Orthorhombic SnBi2Se4 from first principles

This crystal was derived from SnSb2Se4 (I-4m2; itself made from GeSb2Te4 by substitution) by replacing Sb by Bi, then rearranging the Sn and Bi atoms into a pattern of space group Cmme.

The geometry is from PBEsol (VASP, 450 eV cutoff) under symmetry constraints. Values from the machine-learned potential PET-MAD-S 1.6 follow a separate relaxation.

Computing times, on virtual CPUs of a shared server
Method | k-points | One run
PBEsol (VASP) | 5×5×4 | 4.9 min on 2 CPUs
PET-MAD-S 1.6 | n/a | under 1 s on 1 CPU
One run is the wall time to compute the 14-atom cell from scratch, at fixed geometry with those k-points, plus any analysis of its bands, orbitals and charges, which differs between methods.

A machine-learned potential finds that this structure, once disturbed, distorts and gains at least 18 meV per atom.

The crystal is orthorhombic (Cmme). Its primitive cell in POSCAR format:
SnBi2Se4
1.0
-2.9359 2.9359 5.797
2.9359 -2.9359 5.797
5.8534 5.8534 0
Se Sn Bi
8 2 4
Direct
0.2529 0.7529 0.2489
0.7529 0.2529 0.7511
0.25 0.25 0
0.75 0.75 0.5
0.7471 0.2471 0.2489
0.2471 0.7471 0.7511
0.75 0.75 0
0.25 0.25 0.5
0 0 0
0.5 0.5 0
0.5 0.5 0.5
0 0 0.5
0 0.5 0.2439
0.5 0 0.7561

Sn has 6 Se at 2.90 to 2.93 Å; Bi has 6 Se at 2.90 to 2.97 Å.

At 0 K, PET-MAD-S 1.6 finds it unstable, with imaginary vibration at the zone centre (down to 82i cm⁻¹). In PBEsol another ordering, of space group Cccm, lies 6 meV/atom lower.

Property | PBEsol | PET-MAD-S 1.6
Formation energy (eV/atom) | −0.308 | −0.341
Volume per atom (Å³) | 28.46 | 29.28
Bulk modulus (GPa) | n/a | 48

It has no band gap in PBEsol. The tight-binding model GFN1-xTB disagrees on the bulk modulus, giving 80 GPa.